Co7Zn3Ga4 (R3)

The starting structure is that of Pd7Zn3Ga4 (R3), with Pd replaced by Co.

Method
VASP relaxed the atoms and the lattice in PBE, with PBE PAW potentials (Co, Zn, Ga_d), a 520 eV cutoff, Gaussian smearing of 0.1 eV and 6×6×6 k-points along the computed cell's own vectors. The spins are collinear and spin–orbit coupling is left out, so no moment has an orbital part. An atom's moment is the part within a sphere round it, so the atoms' moments needn't add up to the cell's. In a test, such moments on V to Ni lay typically 0.2 to 0.4 μB from measured ordered moments. In a test, a search of spin orders like the one below ended with antiparallel spins for three in four known antiferromagnets, and with parallel ones for seven in eight ferromagnets.

Computing times, on virtual CPUs of a shared Intel Xeon server
Method | k-points | Work | Runs | Total CPU time
PBE (VASP) | 6×6×6 | 1 cell of 14 atoms, relaxed | 6 | 35 h
A total includes any relaxation, mostly from another method's geometry, and further runs for band edges, spin states, other properties or references, whose cells and meshes can differ.

The PBE formation energy is against the pure elements, each relaxed by the same method, and has no fitted corrections. In a test on known compounds, such values lay typically 0.05 eV per atom from measured enthalpies, and over 0.18 in one case of ten. It doesn't show whether the crystal is stable against other compounds.

Results
Net spin moment of the 14-atom cell: PBE gives 6.40 μB
Formation energy: PBE gives −0.068 eV/atom
Volume: PBE gives 12.39 Å³ per atom

In PBE the state given has parallel spins, and no gap or one of under 0.1 eV. Its spins started with sizes of 2.5 μB on Co. The crystal was first relaxed from a start with parallel spins, and two other patterns of signs were then tried at that geometry. The first state is the one given. The nearest other had antiparallel spins that cancel, and lay 20 meV per atom of Co above it. An order that wasn't tried may lie lower. The relaxation kept the symmetry of the atoms and their starting spins. Any distortions of under 0.02 Å were then averaged out.

Structure
The crystal is trigonal, R3 (No. 146, hexagonal axes), with a = 10.937 Å, c = 5.023 Å. These and the sites are of the conventional cell, and the computed one has 14 atoms.

Element | Site | Position | Spin moment in PBE (μB)
Co | 9b | 0.2284, 0.0388, 0.1431 | 1.12
Co | 9b | 0.4292, 0.2950, 0.1866 | 0.97
Co | 3a | 0, 0, 0.4819 | 0.55
Zn | 9b | 0.1335, 0.4350, 0.3135 | −0.03
Ga | 9b | 0.1047, 0.6309, 0.0182 | −0.04
Ga | 3a | 0, 0, 0.9728 | −0.05